Relaxed structures: Mg3Zn5O8

In Mg3Zn5O8, one Mg atom in 6 (site 2 of 3) was replaced by Cd, La or Bi. All runs used one cell of 32 atoms, in which the atoms and the lattice relaxed.

Mg3Zn5O8 (Imm2), relaxed in PBE (VASP):
{"group": "Imm2", "cell": {"a": 6.589, "b": 7.908, "c": 7.9}, "sites": [["Mg", "2a", 0, 0, 0.0699], ["Mg", "2a", 0, 0, 0.432], ["Mg", "2b", 0, 0.5, 0.93], ["O", "4c", 0.2489, 0, 0.9339], ["O", "4c", 0.2495, 0.5, 0.0652], ["O", "4d", 0, 0.1793, 0.25], ["O", "4d", 0, 0.3174, 0.7534], ["Zn", "2b", 0, 0.5, 0.5678], ["Zn", "8e", 0.2482, 0.3197, 0.2488]]}

Mg3Zn5O8 (Imm2), relaxed in PBE+D3(BJ) (SIESTA):
{"group": "Imm2", "cell": {"a": 6.611, "b": 7.81, "c": 7.828}, "sites": [["Mg", "2a", 0, 0, 0.0678], ["Mg", "2a", 0, 0, 0.4341], ["Mg", "2b", 0, 0.5, 0.9315], ["O", "4c", 0.2493, 0.5, 0.0658], ["O", "4c", 0.2499, 0, 0.934], ["O", "4d", 0, 0.1805, 0.25], ["O", "4d", 0, 0.3166, 0.7521], ["Zn", "2b", 0, 0.5, 0.5663], ["Zn", "8e", 0.2483, 0.3182, 0.2491]]}

Cd substituting for Mg (site 2 of 3) in Mg3Zn5O8 (Imm2), 1 in 6, relaxed in PBE (VASP):
32
Lattice="6.6346 0 0 0 0 8.0015 0 -7.9267 0" pbc="T T T"
O 1.654 -3.963 0.531
O 4.98 -3.963 0.531
Cd 0 0 0.518
Zn 3.317 0 0.559
O 3.317 -6.48 2.017
Zn 1.664 -5.37 2.018
Zn 4.971 -5.37 2.018
Zn 1.664 -2.556 2.018
Zn 4.971 -2.556 2.018
O 3.317 -1.447 2.017
O 0 -6.412 2.183
O 0 -1.515 2.183
Mg 3.317 0 3.423
O 1.68 -3.963 3.498
O 4.955 -3.963 3.498
Mg 0 0 3.498
Zn 0 -3.963 4.539
O 1.679 0 4.503
O 4.956 0 4.503
Mg 3.317 -3.963 4.576
Zn 1.687 -6.478 5.933
Zn 4.948 -6.478 5.933
Zn 1.687 -1.449 5.933
Zn 4.948 -1.449 5.933
O 0 -5.413 6.025
O 3.317 -5.365 5.997
O 3.317 -2.561 5.997
O 0 -2.514 6.025
O 1.792 0 7.346
O 4.843 0 7.346
Mg 0 -3.963 7.441
Mg 3.317 -3.963 7.462

Cd substituting for Mg (site 2 of 3) in Mg3Zn5O8 (Imm2), 1 in 6, relaxed in PBE+D3(BJ) (SIESTA):
32
Lattice="6.6479 0 0 0 0 7.9308 0 -7.8236 0" pbc="T T T"
O 1.654 -3.912 0.532
O 4.994 -3.912 0.532
Cd 0 0 0.495
Zn 3.324 0 0.541
O 3.324 -6.388 1.988
Zn 1.666 -5.313 2.001
Zn 4.982 -5.313 2.001
Zn 1.666 -2.511 2.001
Zn 4.982 -2.511 2.001
O 3.324 -1.436 1.988
O 0 -6.327 2.159
O 0 -1.497 2.159
Mg 3.324 0 3.401
O 1.678 -3.912 3.467
O 4.97 -3.912 3.467
Mg 0 0 3.487
Zn 0 -3.912 4.485
Mg 3.324 -3.912 4.523
O 1.685 0 4.469
O 4.963 0 4.469
Zn 1.69 -6.382 5.884
Zn 4.957 -6.382 5.884
O 3.324 -5.302 5.95
O 3.324 -2.521 5.95
Zn 1.69 -1.442 5.884
Zn 4.957 -1.442 5.884
O 0 -5.349 5.959
O 0 -2.474 5.959
O 1.795 0 7.285
O 4.853 0 7.285
Mg 0 -3.912 7.384
Mg 3.324 -3.912 7.42

La substituting for Mg (site 2 of 3) in Mg3Zn5O8 (Imm2), 1 in 6, relaxed in PBE (VASP):
32
Lattice="6.7235 0 0 0 0 8.0866 0 -7.9302 0" pbc="T T T"
La 0 0 0.423
Zn 3.362 0 0.55
O 1.673 -3.965 0.564
O 5.051 -3.965 0.564
O 3.362 -6.483 2.019
O 3.362 -1.447 2.019
Zn 1.7 -5.354 2.09
Zn 5.024 -5.354 2.09
Zn 1.7 -2.577 2.09
Zn 5.024 -2.577 2.09
O 0 -6.428 2.206
O 0 -1.502 2.206
Mg 3.362 0 3.428
O 1.689 -3.965 3.585
O 5.034 -3.965 3.585
Mg 0 0 3.588
O 1.715 0 4.519
O 5.009 0 4.519
Mg 3.362 -3.965 4.638
Zn 0 -3.965 4.652
Zn 1.745 -6.453 5.919
Zn 4.978 -6.453 5.919
Zn 1.745 -1.477 5.919
Zn 4.978 -1.477 5.919
O 3.362 -5.351 6.068
O 3.362 -2.579 6.068
O 0 -5.46 6.163
O 0 -2.471 6.163
O 1.888 0 7.346
O 4.835 0 7.346
Mg 0 -3.965 7.559
Mg 3.362 -3.965 7.573

La substituting for Mg (site 2 of 3) in Mg3Zn5O8 (Imm2), 1 in 6, relaxed in PBE+D3(BJ) (SIESTA):
32
Lattice="6.7548 0 0 0 0 8.0027 0 -7.8092 0" pbc="T T T"
La 0 0 0.37
Zn 3.377 0 0.526
O 1.68 -3.905 0.578
O 5.075 -3.905 0.578
O 3.377 -6.37 1.982
O 3.377 -1.439 1.982
Zn 1.705 -5.288 2.082
Zn 5.05 -5.288 2.082
Zn 1.705 -2.521 2.082
Zn 5.05 -2.521 2.082
O 0 -6.321 2.168
O 0 -1.489 2.168
Mg 3.377 0 3.392
O 1.683 -3.905 3.569
O 5.072 -3.905 3.569
Mg 0 0 3.552
O 1.723 0 4.458
O 5.032 0 4.458
Zn 0 -3.905 4.62
Mg 3.377 -3.905 4.578
Zn 1.758 -6.338 5.841
Zn 4.997 -6.338 5.841
Zn 1.758 -1.471 5.841
Zn 4.997 -1.471 5.841
O 3.377 -5.276 6.014
O 3.377 -2.533 6.014
O 0 -5.398 6.115
O 0 -2.411 6.115
O 1.913 0 7.252
O 4.842 0 7.252
Mg 0 -3.905 7.514
Mg 3.377 -3.905 7.529

Bi substituting for Mg (site 2 of 3) in Mg3Zn5O8 (Imm2), 1 in 6, relaxed in PBE (VASP):
32
Lattice="6.6724 0 0 0 -0.1051 8.0782 0 -7.9448 0.1028" pbc="T T T"
Bi 6.666 -0.367 0.466
O 1.65 -3.967 0.598
O 5.01 -3.967 0.598
Zn 3.33 -7.946 0.676
Zn 1.661 -5.431 2.039
Zn 4.999 -5.431 2.039
O 3.33 -1.469 2.041
O 6.666 -6.627 2.094
O 3.33 -6.525 2.118
Zn 1.704 -2.645 2.176
Zn 4.956 -2.645 2.176
O 6.666 -1.641 2.453
Mg 3.33 -7.947 3.546
O 1.681 -4.091 3.593
O 4.979 -4.091 3.593
Mg 6.666 -7.949 3.69
Zn 6.666 -4.015 4.646
O 1.695 -7.957 4.65
O 4.965 -7.957 4.65
Mg 3.33 -4.07 4.676
Zn 1.719 -1.506 5.906
Zn 4.941 -1.506 5.906
Zn 1.695 -6.491 6.061
Zn 4.966 -6.491 6.061
O 6.666 -5.461 6.139
O 3.33 -5.412 6.144
O 3.33 -2.621 6.081
O 6.666 -2.527 6.16
O 1.821 -7.951 7.491
O 4.839 -7.951 7.491
Mg 3.33 -4.006 7.601
Mg 6.666 -4.037 7.567

Bi substituting for Mg (site 2 of 3) in Mg3Zn5O8 (Imm2), 1 in 6, relaxed in PBE+D3(BJ) (SIESTA):
32
Lattice="6.6743 0 0 0 -0.1256 8.0077 0 -7.8247 0.1237" pbc="T T T"
Bi 6.668 -0.506 0.452
Zn 3.331 -0.019 0.534
O 1.638 -3.877 0.62
O 5.024 -3.877 0.62
Zn 1.646 -5.383 1.992
Zn 5.017 -5.383 1.992
O 3.331 -1.467 2.013
O 6.668 -6.548 2.054
O 3.331 -6.421 2.069
Zn 1.708 -2.612 2.228
Zn 4.955 -2.612 2.228
O 6.668 -1.661 2.556
Mg 3.331 -7.807 3.52
O 1.68 -4.092 3.579
O 4.982 -4.092 3.579
Mg 6.668 -7.775 3.695
O 1.707 -7.807 4.625
O 4.956 -7.807 4.625
Mg 3.331 -4.056 4.647
Zn 6.668 -3.952 4.595
Zn 1.724 -1.493 5.804
Zn 4.938 -1.493 5.804
O 3.331 -2.582 6.018
Zn 1.695 -6.385 6.056
Zn 4.968 -6.385 6.056
O 6.668 -5.385 6.079
O 6.668 -2.477 6.096
O 3.331 -5.339 6.16
O 1.81 -7.866 7.438
O 4.852 -7.866 7.438
Mg 6.668 -3.985 7.514
Mg 3.331 -3.907 7.587
